Relaxed structures: HfNbSeSTe2

In a sheet of HfNbSeSTe2, one Se atom in 6 was replaced by Cl, As or Bi. All runs used one cell of 36 atoms, in which the atoms and the in-plane lattice relaxed.

Cl substituting for Se in a sheet of HfNbSeSTe2, 1 in 6, relaxed in PBEsol:
36
Lattice="-6.2603 10.6868 0 -6.2603 -10.6868 0 0 0 16.7158" pbc="T T F"
Te -4.224 -7.09 6.447
Te -4.215 -3.523 6.38
Te -10.484 -0.035 6.447
Te -4.266 -0.008 6.419
Te -4.266 3.57 6.419
Te -4.215 7.085 6.38
Se -7.342 -1.85 6.629
Se -7.342 5.412 6.629
S -7.278 -5.354 6.95
S -7.278 8.917 6.95
Cl -7.285 -8.906 7.121
S -7.257 1.781 7.112
Hf -9.371 -5.345 8.341
Hf -3.103 -5.224 8.343
Nb -6.236 -3.558 8.337
Hf -9.364 -1.901 8.343
Hf -3.111 -1.78 8.341
Nb -6.382 -0.273 8.329
Nb -6.382 3.835 8.329
Nb -6.236 7.121 8.337
Nb -6.104 -6.828 8.439
Hf -9.394 1.781 8.354
Hf -3.346 1.781 8.354
Nb -6.104 10.39 8.439
S -5.281 -8.906 9.615
S -5.203 -1.793 9.759
S -5.203 5.355 9.759
Se -5.335 1.781 9.861
Se -5.146 -5.245 10.072
Se -11.407 -1.88 10.072
Te -8.282 -7.162 10.217
Te -2.022 0.038 10.217
Te -8.274 -3.607 10.3
Te -8.311 -0.039 10.27
Te -8.311 3.601 10.27
Te -8.274 7.17 10.3

As substituting for Se in a sheet of HfNbSeSTe2, 1 in 6, relaxed in PBEsol:
36
Lattice="-6.235 10.7809 0 -6.235 -10.7809 0 0 0 16.7158" pbc="T T F"
Te -4.216 -7.185 6.403
Te -10.451 -0.002 6.403
Te -4.195 -3.575 6.46
Te -4.142 0.031 6.45
Te -4.142 3.563 6.45
Te -4.195 7.168 6.46
As -7.222 -8.984 6.699
Se -7.254 -1.739 6.753
Se -7.254 5.333 6.753
S -7.231 -5.341 7.037
S -7.248 1.797 6.963
S -7.231 8.934 7.037
Nb -6.33 -7.274 8.309
Hf -3.195 -5.427 8.348
Hf -9.43 -1.76 8.348
Nb -0.095 0.086 8.309
Hf -9.343 1.797 8.319
Hf -9.311 -5.404 8.371
Nb -6.26 -3.392 8.365
Hf -3.076 -1.784 8.371
Nb -6.175 0.073 8.363
Hf -3.13 1.797 8.432
Nb -6.175 3.52 8.363
Nb -6.26 6.985 8.365
S -5.229 -8.984 9.705
S -5.207 -1.747 9.77
S -5.207 5.341 9.77
Se -5.234 -5.378 9.901
Se -5.234 8.972 9.901
Se -5.174 1.797 10.044
Te -8.275 0.026 10.245
Te -8.275 3.568 10.245
Te -8.25 -7.167 10.321
Te -8.286 -3.549 10.264
Te -2.015 -0.02 10.321
Te -8.286 7.143 10.264

Bi substituting for Se in a sheet of HfNbSeSTe2, 1 in 6, relaxed in PBEsol:
36
Lattice="-6.1448 10.7862 0 -6.1448 -10.7862 0 0 0 16.7158" pbc="T T F"
Bi -7.027 -8.989 6.378
Te -4.24 -7.178 6.407
Te -4.141 -3.574 6.398
Te -10.385 -0.013 6.407
Te -4.141 7.169 6.398
Te -4.028 0.029 6.469
Te -4.028 3.567 6.469
Se -7.178 -1.797 6.632
Se -7.178 5.392 6.632
S -7.161 -5.381 6.967
S -7.161 8.977 6.967
S -7.071 1.798 7.082
Hf -3.078 -5.333 8.323
Nb -6.146 -3.564 8.35
Hf -9.222 -1.858 8.323
Nb -6.183 -0.232 8.335
Hf -9.21 1.798 8.291
Nb -6.183 3.827 8.335
Nb -6.146 7.16 8.35
Hf -9.206 -5.321 8.395
Hf -3.062 -1.869 8.395
Nb -6.111 -6.905 8.527
Hf -3.172 1.798 8.502
Nb -6.111 10.5 8.527
S -5.216 -8.989 9.582
S -5.133 -1.806 9.806
S -5.133 5.401 9.806
Se -5.226 1.798 9.918
Se -5.069 -5.247 10.068
Se -5.069 8.842 10.068
Te -8.17 -0.009 10.232
Te -8.17 3.604 10.232
Te -8.151 -7.165 10.336
Te -8.15 -3.56 10.32
Te -2.007 -0.026 10.336
Te -8.15 7.155 10.32
